Relaxed structures: SrLa3Mg2

In SrLa3Mg2, a fraction x of the Mg atoms was replaced by Li. Every composition used one cell of 12 atoms with 4 of these sites, and the atoms and the lattice relaxed.

SrLa3Mg2 (P4/mmm), relaxed in r2SCAN (VASP):
{"group": "P4/mmm", "cell": {"a": 4.026, "c": 13.495}, "sites": [["La", "1d", 0.5, 0.5, 0.5], ["La", "2h", 0.5, 0.5, 0.2192], ["Mg", "2g", 0, 0, 0.359], ["Sr", "1a", 0, 0, 0]]}

SrLa3Mg2 (P4/mmm), relaxed in PBEsol (VASP):
{"group": "P4/mmm", "cell": {"a": 3.943, "c": 13.185}, "sites": [["La", "1d", 0.5, 0.5, 0.5], ["La", "2h", 0.5, 0.5, 0.2149], ["Mg", "2g", 0, 0, 0.3571], ["Sr", "1a", 0, 0, 0]]}

Sr2La6LiMg3 (I4mm), relaxed in PBEsol (VASP):
{"group": "I4mm", "cell": {"a": 5.527, "c": 26.649}, "sites": [["La", "4b", 0, 0.5, 0.1072], ["La", "4b", 0, 0.5, 0.2498], ["La", "4b", 0, 0.5, 0.3927], ["Li", "2a", 0, 0, 0.1788], ["Mg", "2a", 0, 0, 0.3215], ["Mg", "2a", 0, 0, 0.6783], ["Mg", "2a", 0, 0, 0.8212], ["Sr", "2a", 0, 0, 0.5007], ["Sr", "2a", 0, 0, 0.9999]]}

SrLa3LiMg (I4/mmm), relaxed in PBEsol (VASP):
{"group": "I4/mmm", "cell": {"a": 5.453, "c": 27.074}, "sites": [["La", "4d", 0, 0.5, 0.25], ["La", "8g", 0, 0.5, 0.107], ["Li", "4e", 0, 0, 0.179], ["Mg", "4e", 0, 0, 0.3219], ["Sr", "2a", 0, 0, 0], ["Sr", "2b", 0, 0, 0.5]]}

Sr2La6Li3Mg (I4mm), relaxed in PBEsol (VASP):
{"group": "I4mm", "cell": {"a": 5.366, "c": 27.418}, "sites": [["La", "4b", 0, 0.5, 0.1076], ["La", "4b", 0, 0.5, 0.2487], ["La", "4b", 0, 0.5, 0.3936], ["Li", "2a", 0, 0, 0.1775], ["Li", "2a", 0, 0, 0.3214], ["Li", "2a", 0, 0, 0.6784], ["Mg", "2a", 0, 0, 0.8213], ["Sr", "2a", 0, 0, 0.0005], ["Sr", "2a", 0, 0, 0.5012]]}

SrLa3Li2 (P4/mmm), relaxed in r2SCAN (VASP):
{"group": "P4/mmm", "cell": {"a": 3.93, "c": 13.635}, "sites": [["La", "1d", 0.5, 0.5, 0.5], ["La", "2h", 0.5, 0.5, 0.2239], ["Li", "2g", 0, 0, 0.3607], ["Sr", "1a", 0, 0, 0]]}

SrLa3Li2 (P4/mmm), relaxed in PBEsol (VASP):
{"group": "P4/mmm", "cell": {"a": 3.776, "c": 13.5}, "sites": [["La", "1d", 0.5, 0.5, 0.5], ["La", "2h", 0.5, 0.5, 0.2177], ["Li", "2g", 0, 0, 0.3591], ["Sr", "1a", 0, 0, 0]]}
